Monoclinic KLiCoO2 from first principles

The starting structure is Materials Project mp-753408.

Method
VASP relaxed the atoms and the lattice in PBE+U, with PBE PAW potentials (Li_sv, O, K_sv, Co), a 520 eV cutoff, Gaussian smearing of 0.05 eV, U = 3.32 eV on Co d and 4×4×3 k-points along the computed cell's own vectors. r2SCAN was run once at that geometry, with no U, from the same starting spins. The spins are collinear and spin–orbit coupling is left out, so no moment has an orbital part. An atom's moment is the part within a sphere round it, so the atoms' moments needn't add up to the cell's. In a test, such moments on V to Ni lay typically 0.2 to 0.4 μB from measured ordered moments. In a test, a search of spin orders like the one below ended with antiparallel spins for three in four known antiferromagnets, and with parallel ones for seven in eight ferromagnets.

Computing times, on virtual CPUs of a shared Intel Xeon server
Method | k-points | Work | Runs | Total CPU time
PBE+U (VASP) | 4×4×3 | 1 cell of 20 atoms, relaxed | 8 | 4.4 h
r2SCAN (VASP) | 4×4×3 | 1 cell of 20 atoms, fixed geometry | 1 | 52 min
A total includes any relaxation, mostly from another method's geometry, and further runs for band edges, spin states, other properties or references, whose cells and meshes can differ.

The PBE+U formation energy is against the pure elements, each relaxed by the same method but with no U on Co. It includes the fitted corrections of Wang et al. (2021) that the Materials Project uses: −0.687 eV for each O and −1.638 eV for each Co. In a test on known compounds, such values lay typically 0.05 eV per atom from measured enthalpies, and over 0.18 in one case of ten. It doesn't show whether the crystal is stable against other compounds.

Results
Property | Method and value
Net spin moment of the 20-atom cell | PBE+U gives 0.00 μB, r2SCAN gives 0.00 μB
Formation energy | PBE+U gives −1.627 eV/atom
Volume | PBE+U gives 13.21 Å³ per atom

In PBE+U the state given has antiparallel spins that cancel, and a gap at the computed k-points. Its spins started with sizes of 4 μB on Co. The cell was doubled to hold this order. The crystal was first relaxed from a start with parallel spins, and two other patterns of signs were then tried at that geometry. The lower lay 57 meV per atom of Co below the first state, so it was relaxed in its turn and is the one given. The first had parallel spins, with a net moment of 12.00 μB for this cell. An order that wasn't tried may lie lower. The relaxation kept the symmetry of the atoms and their starting spins. Any distortions of under 0.02 Å were then averaged out.

Structure
The crystal is monoclinic (C2/m). Its 20-atom cell in extended XYZ format, in Å:
20
Lattice="5.4535 -1.6873 0.0228 0 6.7492 0 1.2268 -1.6873 7.1832" pbc="T T T"
Li 1.378 3.375 3.997
Li 5.302 3.375 3.208
Li 1.378 0 3.997
Li 5.302 0 3.208
O 2.488 3.375 5.774
O 1.842 5.062 3.153
O 4.838 1.687 4.053
O 4.192 3.375 1.432
O 2.488 0 5.774
O 1.842 1.687 3.153
O 4.838 -1.687 4.053
O 4.192 0 1.432
K 1.27 3.375 0.927
K 5.411 3.375 6.279
K 1.27 0 0.927
K 5.411 0 6.279
Co 3.035 1.687 4.883
Co 3.646 5.062 2.322
Co 3.035 -1.687 4.883
Co 3.646 1.687 2.322

Spin moments in μB, in the same order of atoms:
PBE+U: 0.00 0.00 0.00 0.00 0.00 0.00 0.00 0.00 0.00 0.00 0.00 0.00 0.00 0.00 0.00 0.00 2.58 2.58 −2.58 −2.58
r2SCAN: 0.00 0.00 0.00 0.00 0.00 0.00 0.00 0.00 0.00 0.00 0.00 0.00 0.00 0.00 0.00 0.00 2.49 2.49 −2.49 −2.49